Computed properties of PbSi5CGe5 (P3m1)

This crystal was derived from SnSi5CGe5 (P3m1; itself made from SiGe by substitution) by replacing Sn by Pb.

How was it computed?
VASP relaxed the cell in r2SCAN, with PBE PAW potentials (C, Si, Ge_d, Pb_d), a 520 eV cutoff, Gaussian smearing of 0.1 eV. A copy was also relaxed with PBEsol (VASP) and the machine-learned potential PET-OMAD-S.

Computing times, on virtual CPUs of a shared Intel Xeon server
Method | k-points | One run
r2SCAN (VASP) | 10×10×2 | not given
r2SCAN (GPAW) | 10×10×2 | 2.9 min on 6 CPUs
PBEsol (VASP) | 10×10×2 | not given
rSCAN (VASP) | 10×10×2 | not given
MS0 (VASP) | 10×10×2 | not given
HSE06 (VASP) | 10×10×2 | not given
MN12-SX (VASP) | 10×10×2 | not given
PET-OMAD-S | n/a | under 1 s on 1 CPU
One run is the wall time to compute the 12-atom cell from scratch, at fixed geometry with those k-points, plus any analysis of its bands, orbitals and charges, which differs between methods. HSE06 (VASP) takes its exact exchange from every second k-point along each axis. MN12-SX (VASP) takes its exact exchange from every second k-point along each axis.

A machine-learned potential finds that this structure, once disturbed, distorts and gains at least 46 meV per atom. The formation energy's elemental references include diamond-cubic C. The density of states is a broadened average over interpolated bands, and can be 20% or more from the value at the Fermi level itself.

Where are the atoms?
The crystal is trigonal (P3m1). Its primitive cell in extended XYZ format, in Å:
12
Lattice="3.8741 0 0 -1.937 3.355 0 0 0 19.2629" pbc="T T T"
C 0 2.237 10.593
Si 0 0 18.936
Si 1.937 1.118 6.871
Si 0 0 10.084
Si 0 2.237 12.49
Si 1.937 1.118 15.715
Ge 0 2.237 0.478
Ge 1.937 1.118 4.497
Ge 0 0 7.686
Ge 1.937 1.118 13.325
Ge 0 0 16.534
Pb 0 2.237 3.184

What does the calculation predict?
Method | Formation energy (eV/atom) | Volume per atom (Å³) | Density of states within 0.4 eV of E_F (states/eV per atom)
r2SCAN | 0.312 | 20.86 | 0.14
PBEsol | 0.311 | 20.69 | 0.21
PET-OMAD-S | 0.286 | 20.59 | n/a

It has no band gap in r2SCAN. It has none in HSE06 or MN12-SX either. The tight-binding model GFN1-xTB has no result, as it failed a test of convergence.

What is known of its stability?
At 0 K, PET-OMAD-S finds it unstable against strain. In r2SCAN it is unstable against its elements.